Ta2ZrNbSi3Ge (Pm)

This crystal was derived from Ti2Nb2Si3Ge (Pm; itself made from TiSi by substitution) by replacing Ti by Ta, then making a 1 + 1 superlattice of Nb and Zr (100) planes (on the ordered crystal's own axes).

How was it computed?
Structure relaxed by PBEsol in the program VASP. Also run on that structure: r2SCAN (VASP). Relaxed separately: the machine-learned potential MACE-MPA-0.

Computing times, on virtual CPUs of a shared Intel Xeon server
Method | k-points | One run
PBEsol (VASP) | 12×8×5 | 4.2 min on 2 CPUs
r2SCAN (VASP) | 12×8×5 | 6.5 min on 2 CPUs
MACE-MPA-0 | n/a | under 1 s on 1 CPU
One run is the wall time to compute the 8-atom cell from scratch, at fixed geometry with those k-points, plus any analysis of its bands, orbitals and charges, which differs between methods.

The density of states is a broadened average over interpolated bands, and can be 20% or more from the value at the Fermi level itself.

Where are the atoms?
{"space_group": "Pm (No. 6)", "abc_angstrom": [4.781, 3.535, 7.75], "angles": [90, 91.07, 90], "sites": [["Si", "1a", 0.4718, 0, 0.2493], ["Si", "1b", 0.057, 0.5, 0.2415], ["Si", "1b", 0.9511, 0.5, 0.756], ["Ta", "1b", 0.6063, 0.5, 0.0277], ["Ta", "1a", 0.1012, 0, 0.9827], ["Ge", "1a", 0.5351, 0, 0.754], ["Zr", "1a", 0.0891, 0, 0.5153], ["Nb", "1b", 0.5944, 0.5, 0.4736]]}

What does the calculation predict?
Formation energy (eV/atom): PBEsol gives −0.390, MACE-MPA-0 gives −0.363
Volume per atom (Å³): PBEsol gives 16.37, MACE-MPA-0 gives 16.78
Bulk modulus (GPa): MACE-MPA-0 gives 144
Density of states within 0.4 eV of E_F (states/eV per atom): PBEsol gives 0.49, r2SCAN gives 0.44

It has no band gap in PBEsol, and the states at the Fermi level are mainly Ta d and Nb d.

What is known of its stability?
At 0 K, MACE-MPA-0 finds no imaginary vibration in a supercell of 64 atoms.